Relaxed structures: Al8C3N4

In Al8C3N4, one Al atom in 24 (next to 1 C and 3 N) was replaced by Li, Mn or Cu. All runs used one cell of 45 atoms, in which the atoms and the lattice relaxed.

Li substituting for Al (next to 1 C and 3 N) in Al8C3N4 (R-3m), 1 in 24, relaxed in r2SCAN:
45
Lattice="0.0079 -5.5591 0.0028 -4.8024 -2.7727 0.0056 -1.5844 -0.9148 -18.605" pbc="T T T"
Al -3.186 -5.54 -17.684
Al -4.785 -2.771 -17.684
Al -1.585 -2.769 -17.697
N -3.18 -5.542 -15.858
N -4.784 -2.764 -15.858
N -1.584 -2.769 -15.876
Al -4.791 -6.464 -15.18
Al -3.174 -3.687 -15.173
Al -1.585 -0.926 -15.186
N -4.796 -6.461 -13.357
N -1.585 -0.932 -13.363
N -3.169 -3.684 -13.347
Al -4.783 -8.319 -12.689
Al -3.179 -5.551 -12.692
Al -1.574 -2.763 -12.594
C -4.796 -8.312 -10.764
C -3.18 -5.565 -10.767
C -1.558 -2.754 -10.593
Al -4.704 -6.519 -9.994
Al -1.581 -6.382 -9.997
Al -3.266 -3.74 -10.048
Al -1.601 -2.779 -8.237
C -3.199 -3.701 -8.082
C -4.785 -6.476 -7.933
C -1.585 -6.474 -7.936
Al -3.185 -5.5 -7.706
Al -4.75 -2.79 -7.706
Al -4.874 -6.447 -5.909
Li -3.117 -3.654 -5.853
Al -1.612 -1.006 -5.915
N -4.928 -8.266 -5.426
N -3.206 -5.703 -5.429
N -1.475 -2.706 -5.27
Al -4.804 -8.334 -3.611
Al -3.203 -5.562 -3.613
Al -1.591 -2.773 -3.508
N -4.784 -6.495 -2.858
N -1.6 -6.464 -2.861
N -3.218 -3.712 -2.899
Al -1.599 -6.469 -1.053
Al -3.212 -3.709 -1.075
Al -4.788 -6.491 -1.05
C -3.199 -5.554 -0.053
C -4.803 -2.775 -0.053
C -1.604 -2.781 -0.074

Li substituting for Al (next to 1 C and 3 N) in Al8C3N4 (R-3m), 1 in 24, relaxed in PBEsol:
45
Lattice="0.0089 -5.5626 0.0033 -4.8041 -2.7736 0.0065 -1.5823 -0.9135 -18.6197" pbc="T T T"
Al -3.183 -5.541 -17.699
Al -4.783 -2.77 -17.699
Al -1.583 -2.77 -17.714
N -3.177 -5.543 -15.864
N -4.781 -2.764 -15.864
N -1.582 -2.769 -15.885
Al -4.79 -6.465 -15.196
Al -3.17 -3.686 -15.187
Al -1.583 -0.925 -15.202
N -4.796 -6.462 -13.363
N -3.165 -3.683 -13.351
N -1.583 -0.933 -13.37
Al -4.781 -8.321 -12.705
Al -3.176 -5.553 -12.708
Al -1.57 -2.762 -12.601
C -4.796 -8.314 -10.774
C -3.177 -5.569 -10.778
C -1.553 -2.753 -10.592
Al -3.268 -3.742 -10.057
Al -4.695 -6.524 -9.992
Al -1.577 -6.377 -9.995
Al -1.598 -2.779 -8.249
C -3.199 -3.703 -8.088
C -4.784 -6.48 -7.936
C -1.584 -6.475 -7.939
Al -3.184 -5.5 -7.686
Al -4.748 -2.792 -7.686
Al -4.882 -6.449 -5.907
Li -3.117 -3.656 -5.852
Al -1.615 -1.013 -5.914
N -4.921 -8.278 -5.443
N -3.209 -5.695 -5.447
N -1.49 -2.716 -5.275
Al -3.204 -5.562 -3.617
Al -4.812 -2.778 -3.617
Al -1.594 -2.776 -3.502
N -4.784 -6.5 -2.874
N -1.601 -6.465 -2.877
N -3.221 -3.716 -2.909
Al -4.788 -6.496 -1.053
Al -1.599 -6.471 -1.056
Al -3.215 -3.712 -1.075
C -3.2 -5.557 -0.056
C -4.805 -2.776 -0.056
C -1.604 -2.782 -0.081

Mn substituting for Al (next to 1 C and 3 N) in Al8C3N4 (R-3m), 1 in 24, spin-polarized, relaxed in r2SCAN:
45
Lattice="0 -5.5908 0 -4.8418 -2.7954 0 -1.6139 -0.9318 -18.3935" pbc="T T T"
C -4.842 -6.52 -18.389
C -6.453 -3.729 -18.389
C -3.23 -3.729 -18.389
Al -3.233 -5.588 -17.424
Al -4.841 -2.801 -17.424
Al -1.609 -2.793 -17.424
N -3.228 -5.59 -15.589
N -4.842 -2.796 -15.589
N -1.614 -2.796 -15.589
Al -4.842 -6.523 -14.934
Al -3.228 -3.727 -14.93
Al -1.614 -0.932 -14.934
N -4.842 -6.523 -13.098
N -3.228 -3.727 -13.094
N -1.614 -0.932 -13.098
Al -4.848 -8.383 -12.421
Al -3.228 -5.598 -12.421
Al -1.608 -2.792 -12.421
C -4.843 -8.386 -10.476
C -3.228 -5.592 -10.476
C -1.613 -2.795 -10.476
Al -3.228 -3.727 -10.21
Al -4.842 -6.523 -10.091
Al -1.614 -0.932 -10.091
Al -4.848 -8.383 -8.27
Al -3.228 -5.597 -8.27
Al -1.608 -2.792 -8.27
C -4.842 -6.523 -7.932
C -1.614 -0.932 -7.932
C -3.228 -3.727 -7.848
Al -4.842 -6.523 -5.97
Al -1.614 -0.932 -5.97
Mn -3.228 -3.727 -5.912
N -4.951 -8.323 -5.299
N -3.228 -5.717 -5.299
N -1.505 -2.732 -5.299
Al -4.864 -8.373 -3.481
Al -3.228 -5.616 -3.481
Al -1.592 -2.783 -3.481
N -4.842 -6.523 -2.788
N -3.228 -3.727 -2.839
N -1.614 -0.932 -2.788
Al -4.842 -6.523 -0.969
Al -3.228 -3.727 -1.001
Al -1.614 -0.932 -0.969

Mn substituting for Al (next to 1 C and 3 N) in Al8C3N4 (R-3m), 1 in 24, spin-polarized, relaxed in PBEsol:
45
Lattice="0 -5.5873 0 -4.8387 -2.7936 0 -1.6129 -0.9312 -18.3735" pbc="T T T"
C -4.839 -6.516 -18.369
C -6.45 -3.726 -18.369
Al -3.229 -5.583 -17.406
Al -4.837 -2.799 -17.406
Al -1.611 -2.793 -17.407
N -3.226 -5.585 -15.554
N -4.837 -2.795 -15.554
N -1.615 -2.795 -15.554
Al -4.839 -6.519 -14.93
Al -3.226 -3.725 -14.912
Al -1.613 -0.931 -14.93
N -4.839 -6.519 -13.078
N -3.226 -3.725 -13.052
N -1.613 -0.931 -13.078
Al -4.86 -8.369 -12.418
Al -3.226 -5.611 -12.418
Al -1.592 -2.782 -12.418
C -4.841 -8.38 -10.458
C -3.226 -5.589 -10.458
C -1.611 -2.793 -10.458
Al -3.226 -3.725 -10.347
Al -4.839 -6.519 -10.083
Al -1.613 -0.931 -10.083
Al -3.226 -5.572 -8.271
Al -4.825 -2.801 -8.271
Al -1.626 -2.801 -8.272
C -4.839 -6.519 -7.935
C -1.613 -0.931 -7.935
C -3.226 -3.725 -7.671
Al -4.839 -6.518 -5.979
Al -1.613 -0.931 -5.979
Mn -3.226 -3.725 -5.855
N -4.907 -8.341 -5.308
N -3.226 -5.667 -5.308
N -1.544 -2.754 -5.307
Al -4.855 -8.372 -3.463
Al -3.226 -5.606 -3.463
Al -1.597 -2.784 -3.462
N -4.838 -6.519 -2.807
N -3.226 -3.725 -2.844
N -1.613 -0.931 -2.807
Al -4.838 -6.519 -0.965
Al -1.613 -6.518 -0.965
Al -3.226 -3.725 -0.987
C -1.615 -2.795 0.002

Cu substituting for Al (next to 1 C and 3 N) in Al8C3N4 (R-3m), 1 in 24, spin-polarized, relaxed in r2SCAN:
45
Lattice="0 -5.5845 0 -4.8363 -2.7922 0 -1.6121 -0.9307 -18.4523" pbc="T T T"
C -4.836 -6.513 -18.446
C -6.446 -3.724 -18.446
C -3.226 -3.724 -18.446
Al -3.228 -5.582 -17.481
Al -4.836 -2.797 -17.481
Al -1.608 -2.79 -17.482
N -3.224 -5.584 -15.651
N -4.836 -2.792 -15.651
N -1.612 -2.792 -15.651
Al -4.836 -6.515 -14.984
Al -3.224 -3.723 -14.983
Al -1.612 -0.931 -14.984
N -4.836 -6.515 -13.154
N -3.224 -3.723 -13.152
N -1.612 -0.931 -13.154
Al -4.838 -8.376 -12.468
Al -3.224 -5.586 -12.468
Al -1.61 -2.791 -12.468
C -4.841 -8.374 -10.523
C -3.224 -5.589 -10.523
C -1.608 -2.79 -10.523
Al -4.836 -6.515 -10.087
Al -3.224 -3.723 -10.14
Al -1.612 -0.931 -10.087
Al -4.843 -8.373 -8.23
Al -3.224 -5.592 -8.23
Al -1.605 -2.788 -8.231
C -3.224 -3.723 -7.967
C -4.836 -6.515 -7.948
C -1.612 -0.931 -7.948
Al -4.836 -6.515 -5.954
Cu -3.224 -3.723 -5.969
Al -1.612 -0.931 -5.954
N -4.968 -8.301 -5.322
N -3.224 -5.736 -5.322
N -1.481 -2.716 -5.322
Al -4.847 -8.37 -3.524
Al -3.224 -5.597 -3.524
Al -1.601 -2.786 -3.524
N -4.836 -6.515 -2.799
N -3.224 -3.723 -2.839
N -1.612 -0.931 -2.8
Al -4.836 -6.515 -0.996
Al -3.224 -3.723 -1.02
Al -1.612 -0.931 -0.996

Cu substituting for Al (next to 1 C and 3 N) in Al8C3N4 (R-3m), 1 in 24, spin-polarized, relaxed in PBEsol:
45
Lattice="0 -5.588 0 -4.8393 -2.794 0 -1.6131 -0.9313 -18.4601" pbc="T T T"
C -4.839 -6.517 -18.456
C -6.451 -3.726 -18.456
C -3.228 -3.726 -18.456
Al -3.229 -5.586 -17.489
Al -4.839 -2.798 -17.489
Al -1.61 -2.792 -17.489
N -3.226 -5.588 -15.649
N -4.839 -2.794 -15.649
N -1.613 -2.794 -15.649
Al -4.839 -6.519 -14.993
Al -3.226 -3.725 -14.992
Al -1.613 -0.931 -14.993
N -4.839 -6.519 -13.152
N -3.226 -3.725 -13.151
N -1.613 -0.931 -13.152
Al -4.841 -8.381 -12.477
Al -3.226 -5.59 -12.477
Al -1.612 -2.793 -12.477
C -4.845 -8.379 -10.524
C -3.226 -5.594 -10.524
C -1.608 -2.791 -10.524
Al -4.839 -6.519 -10.086
Al -3.226 -3.725 -10.14
Al -1.613 -0.931 -10.086
Al -4.845 -8.378 -8.222
Al -3.226 -5.595 -8.222
Al -1.607 -2.79 -8.222
C -4.839 -6.519 -7.95
C -3.226 -3.725 -7.968
C -1.613 -0.931 -7.95
Al -4.839 -6.519 -5.955
Cu -3.226 -3.725 -5.984
Al -1.613 -0.931 -5.955
N -4.953 -8.316 -5.337
N -3.226 -5.719 -5.337
N -1.499 -2.728 -5.337
Al -4.844 -8.379 -3.526
Al -3.226 -5.594 -3.526
Al -1.608 -2.791 -3.526
N -4.839 -6.519 -2.817
N -3.226 -3.725 -2.845
N -1.613 -0.931 -2.817
Al -4.839 -6.519 -1
Al -3.226 -3.725 -1.016
Al -1.613 -0.931 -1
